Relaxed structures: InGa3N2As2

In InGa3N2As2, every Ga atom was replaced by B or Al. Each began in the structure of InGa3N2As2, and the atoms and the lattice relaxed within its symmetry.

InGa3N2As2 (Cmm2), relaxed in OFR2 (VASP):
{"group": "Cmm2", "cell": {"a": 7.215, "b": 7.428, "c": 5.214}, "sites": [["As", "4d", 0.2395, 0.5, 0.2661], ["Ga", "2b", 0, 0.5, 0.9416], ["Ga", "4c", 0.25, 0.25, 0.5495], ["In", "2a", 0, 0, 0.9443], ["N", "4e", 0, 0.266, 0.7415]]}

InAl3N2As2 (Cmm2), relaxed in r2SCAN (VASP) (doubtful: it relaxed to a cell whose proportions differ from the given one's by over 8%):
{"group": "Cmm2", "cell": {"a": 7.013, "b": 7.435, "c": 5.174}, "sites": [["Al", "2b", 0, 0.5, 0.9256], ["Al", "4c", 0.25, 0.25, 0.5608], ["As", "4d", 0.2345, 0.5, 0.2698], ["In", "2a", 0, 0, 0.943], ["N", "4e", 0, 0.2736, 0.7351]]}

InAl3N2As2 (Cmm2), relaxed in OFR2 (VASP) (doubtful: it relaxed to a cell whose proportions differ from the given one's by over 8%):
{"group": "Cmm2", "cell": {"a": 6.996, "b": 7.425, "c": 5.184}, "sites": [["Al", "2b", 0, 0.5, 0.926], ["Al", "4c", 0.25, 0.25, 0.5606], ["As", "4d", 0.2346, 0.5, 0.2698], ["In", "2a", 0, 0, 0.9418], ["N", "4e", 0, 0.2727, 0.7358]]}

InAl3N2As2 (Cmm2), held on the lattice of InGa3N2As2, relaxed in PBEsol (VASP):
{"group": "Cmm2", "cell": {"a": 7.159, "b": 7.445, "c": 5.251}, "sites": [["Al", "2b", 0, 0.5, 0.9204], ["Al", "4c", 0.25, 0.25, 0.5631], ["As", "4d", 0.2311, 0.5, 0.268], ["In", "2a", 0, 0, 0.9494], ["N", "4e", 0, 0.2717, 0.734]]}

InAl3N2As2 (Cmm2), held on the lattice of InGa3N2As2, relaxed in r2SCAN (VASP):
{"group": "Cmm2", "cell": {"a": 7.272, "b": 7.449, "c": 5.204}, "sites": [["Al", "2b", 0, 0.5, 0.9268], ["Al", "4c", 0.25, 0.25, 0.5601], ["As", "4d", 0.2332, 0.5, 0.2662], ["In", "2a", 0, 0, 0.9535], ["N", "4e", 0, 0.2724, 0.7335]]}
